Relaxed structures: Nb4N5

Films of Nb4N5 with (100) faces were cut to different thicknesses. Each has the bulk's composition, and bare surfaces. The in-plane lattice was held at the bulk's, and all atoms relaxed.

The (100) surface of Nb4N5 (I4/m), 3.4 Å film, relaxed in r2SCAN:
9
Lattice="6.8779 0 0 0 4.2818 0 0 0 15.9325" pbc="T T F"
N 0.55 2.141 6.548
Nb 0.465 0 6.771
N 5.37 0 7.3
Nb 5.285 2.141 7.603
N 3.439 2.141 7.966
Nb 1.593 2.141 8.329
N 1.508 0 8.632
Nb 6.413 0 9.161
N 6.328 2.141 9.384

The (100) surface of Nb4N5 (I4/m), 3.4 Å film, relaxed in PBEsol:
9
Lattice="6.8241 0 0 0 4.2646 0 0 0 15.9325" pbc="T T F"
N 0.272 2.132 6.389
Nb 0.222 0 6.599
N 5.395 0 7.693
Nb 5.295 2.132 7.834
N 3.412 2.132 7.966
Nb 1.529 2.132 8.098
N 1.429 0 8.239
Nb 6.602 0 9.333
N 6.552 2.132 9.543

The (100) surface of Nb4N5 (I4/m), 6.8 Å film, relaxed in r2SCAN:
18
Lattice="6.8779 0 0 0 4.2818 0 0 0 19.3451" pbc="T T F"
N 0.611 2.141 6.61
Nb 0.554 0 6.819
N 5.472 0 7.099
Nb 5.34 2.141 7.396
N 3.455 2.141 7.953
N 1.375 0 8.63
Nb 1.65 2.141 8.639
Nb 6.135 0 9.288
N 6.211 2.141 9.254
N 4.106 0 10.091
Nb 4.182 2.141 10.058
Nb 1.789 0 10.706
N 2.064 2.141 10.716
N 6.862 0 11.392
Nb 4.977 0 11.949
N 4.845 2.141 12.246
Nb 2.884 2.141 12.526
N 2.828 0 12.735

The (100) surface of Nb4N5 (I4/m), 6.8 Å film, relaxed in PBEsol:
18
Lattice="6.8241 0 0 0 4.2646 0 0 0 19.3451" pbc="T T F"
N 0.601 2.132 6.619
Nb 0.543 0 6.835
N 5.416 0 7.144
Nb 5.305 2.132 7.42
N 3.418 2.132 7.959
N 1.376 0 8.632
Nb 1.603 2.132 8.649
Nb 6.096 0 9.309
N 6.166 2.132 9.275
Nb 4.14 2.132 10.036
N 4.07 0 10.07
Nb 1.809 0 10.696
N 2.036 2.132 10.713
N 6.819 0 11.386
Nb 4.931 0 11.926
N 4.82 2.132 12.201
Nb 2.869 2.132 12.51
N 2.811 0 12.726

The (100) surface of Nb4N5 (I4/m), 10.2 Å film, relaxed in r2SCAN:
27
Lattice="6.8779 0 0 0 4.2818 0 0 0 22.7577" pbc="T T F"
N 0.608 2.141 6.494
Nb 0.547 0 6.725
N 5.473 0 7.173
Nb 5.494 2.141 7.388
N 3.515 2.141 7.959
N 1.321 0 8.525
Nb 1.724 2.141 8.509
Nb 6.088 0 9.333
N 6.244 2.141 9.277
Nb 4.189 2.141 10.038
N 4.122 0 10.174
Nb 1.871 0 10.582
N 2.055 2.141 10.618
N 0 0 11.379
N 4.823 2.141 12.139
Nb 5.007 0 12.175
N 2.756 0 12.584
Nb 2.689 2.141 12.719
Nb 0.79 0 13.425
N 0.634 2.141 13.481
N 5.557 0 14.233
Nb 5.154 2.141 14.249
N 3.363 2.141 14.799
Nb 1.384 2.141 15.37
N 1.405 0 15.585
Nb 6.331 0 16.033
N 6.27 2.141 16.264

The (100) surface of Nb4N5 (I4/m), 10.2 Å film, relaxed in PBEsol:
27
Lattice="6.8241 0 0 0 4.2646 0 0 0 22.7577" pbc="T T F"
N 0.599 2.132 6.518
Nb 0.535 0 6.758
N 5.419 0 7.227
Nb 5.448 2.132 7.428
N 3.478 2.132 7.976
N 1.318 0 8.547
Nb 1.676 2.132 8.54
N 6.204 2.132 9.311
Nb 6.051 0 9.377
Nb 4.141 2.132 10.039
N 4.08 0 10.165
Nb 1.891 0 10.592
N 2.024 2.132 10.636
N 0 0 11.379
N 4.8 2.132 12.122
Nb 4.933 0 12.166
N 2.744 0 12.593
Nb 2.683 2.132 12.718
Nb 0.774 0 13.381
N 0.62 2.132 13.446
N 5.506 0 14.211
Nb 5.148 2.132 14.218
N 3.346 2.132 14.782
Nb 1.376 2.132 15.329
N 1.405 0 15.531
Nb 6.289 0 16
N 6.225 2.132 16.24

The (100) surface of Nb4N5 (I4/m), 13.7 Å film, relaxed in PBEsol:
36
Lattice="6.8241 0 0 0 4.2646 0 0 0 26.1703" pbc="T T F"
N 0.614 2.132 6.525
Nb 0.559 0 6.771
N 5.447 0 7.234
Nb 5.456 2.132 7.431
N 3.471 2.132 7.944
N 1.325 0 8.561
Nb 1.676 2.132 8.566
N 6.219 2.132 9.317
Nb 6.057 0 9.394
Nb 4.134 2.132 9.994
N 4.06 0 10.097
Nb 1.938 0 10.628
N 2.04 2.132 10.688
N 0.009 0 11.406
N 4.784 2.132 12.03
Nb 4.918 0 12.11
N 2.747 0 12.638
Nb 2.696 2.132 12.78
Nb 0.717 0 13.39
N 0.665 2.132 13.532
N 5.452 0 14.14
Nb 5.318 2.132 14.061
N 3.403 2.132 14.765
N 1.372 0 15.482
Nb 1.474 2.132 15.542
N 6.176 2.132 16.073
Nb 6.102 0 16.176
Nb 4.179 2.132 16.777
N 4.017 0 16.853
Nb 1.736 0 17.605
N 2.087 2.132 17.609
N 6.765 0 18.227
Nb 4.78 0 18.739
N 4.789 2.132 18.936
Nb 2.853 2.132 19.4
N 2.798 0 19.645

The (100) surface of Nb4N5 (I4/m), 13.7 Å film, relaxed in r2SCAN (second run):
36
Lattice="6.8782 0 0 0 4.2816 0 0 0 26.1703" pbc="T T F"
N 0.623 2.141 6.491
Nb 0.61 0 6.725
N 5.581 0 7.131
Nb 5.411 2.141 7.394
N 3.471 2.141 7.821
N 1.344 0 8.535
Nb 1.691 2.141 8.549
N 6.275 2.141 9.279
Nb 6.119 0 9.367
Nb 4.148 2.141 9.861
N 4.102 0 10.067
Nb 1.963 0 10.613
N 2.099 2.141 10.705
N 6.87 0 11.378
N 4.758 2.141 12.015
Nb 4.947 0 12.101
N 2.78 0 12.636
Nb 2.727 2.141 12.858
Nb 0.712 0 13.313
N 0.659 2.141 13.534
Nb 5.37 2.141 14.069
N 5.559 0 14.155
N 3.448 2.141 14.793
N 1.34 0 15.465
Nb 1.476 2.141 15.557
N 6.216 2.141 16.103
Nb 6.169 0 16.309
Nb 4.198 2.141 16.803
N 4.042 0 16.892
Nb 1.748 0 17.621
N 2.095 2.141 17.636
N 6.846 0 18.349
Nb 4.906 0 18.776
N 4.737 2.141 19.039
Nb 2.829 2.141 19.445
N 2.817 0 19.679
